CaO6I2 (C2/c)

This crystal was modelled from BaO6Br2 (C2/c) by replacing Ba by Ca, then replacing Br by I.

Method
We optimised the atoms and lattice with plane-wave r2SCAN in our DFT code, keeping the symmetry. We then ran the hybrid HSE06 (VASP) on the result. For comparison we relaxed it with PBEsol (our DFT code).

Computing times, on virtual CPUs of a shared AMD EPYC server
Method | k-points | One run
r2SCAN (our DFT code) | 4×4×4 | 84 s on 1 CPU
r2SCAN (GPAW) | 4×4×4 | not given
PBEsol (our DFT code) | 4×4×4 | 50 s on 1 CPU
r2SCAN+rVV10 (our DFT code) | 4×4×4 | 56 s on 1 CPU
TM (VASP) | 4×4×4 | not given
DD-r2SCANH (VASP) | 2×2×2 | not given
HSE06 (VASP) | 2×2×2 | not given
HSE06+BSE (VASP) | 4×4×4 | not given
One run is the wall time to compute the 18-atom cell from scratch, at fixed geometry with those k-points, plus any analysis of its bands, orbitals and charges, which differs between methods. One run of DD-r2SCANH (VASP) leaves out the run for its permittivity. The time of a method with +BSE in its name includes its semilocal bands and screening, but not the run whose gap it borrows.

Spin-orbit coupling is left out of the properties listed below, though the crystal holds I. The formation energy's elemental references include the I2 molecule.

Structure
data_CaO6I2
_symmetry_space_group_name_H-M 'C2/c'
_symmetry_Int_Tables_number 15
_cell_length_a 11.894
_cell_length_b 7.881
_cell_length_c 7.592
_cell_angle_alpha 90
_cell_angle_beta 127.19
_cell_angle_gamma 90
loop_
_atom_site_label
_atom_site_fract_x
_atom_site_fract_y
_atom_site_fract_z
O1 0.0878 0.6616 0.0807
O2 0.1353 0.0437 0.1243
O3 0.3224 0.1168 0.0085
I1 0.1848 0.4683 0.2242
Ca1 0 0.1634 0.75

I has 3 O at 1.81 to 1.84 Å.

Properties
Property | r2SCAN | HSE06 | PBEsol
Band gap (eV) | 3.82 | 4.72 | 3.18
Formation energy (eV/atom) | −1.139 | n/a | −1.168
Volume per atom (Å³) | 15.75 | n/a | 15.10
Mean static permittivity | n/a | n/a | 19.7
Harmonic-mean electron mass (m_e) | 0.765 | n/a | 0.791

In r2SCAN the gap is indirect; the valence edge is mainly O p; the conduction edge is mainly I p and O p. In GPAW, r2SCAN gives a formation energy of −0.972 eV/atom. Excitons were added by the Bethe-Salpeter equation (HSE06+BSE, in VASP), on PBEsol bands moved rigidly to the gap of HSE06. In tests, such excitons' binding energies lay up to 35% above those of published calculations. The ions are held still. In a polar crystal their screening weakens the real binding, at times severalfold if it is well under 1 eV. The equation's k-mesh and limited bands can put its refractive index 5% off, or 10% near the absorption edge. HSE06's gap is often 1 to 3 eV too narrow in a wide-gap crystal, and about 1 eV in a thin film, which puts the excitons too low by as much, and an index up to 15% too high. In HSE06+BSE, the lowest direct exciton's binding energy is 0.89 eV, the lowest bright exciton's energy is 3.91 eV and the mean refractive index at 589 nm is 2.14. The binding energy counts from the smallest direct gap, and that exciton is bright.

Stability
At 0 K, PBEsol finds almost no stiffness against one strain.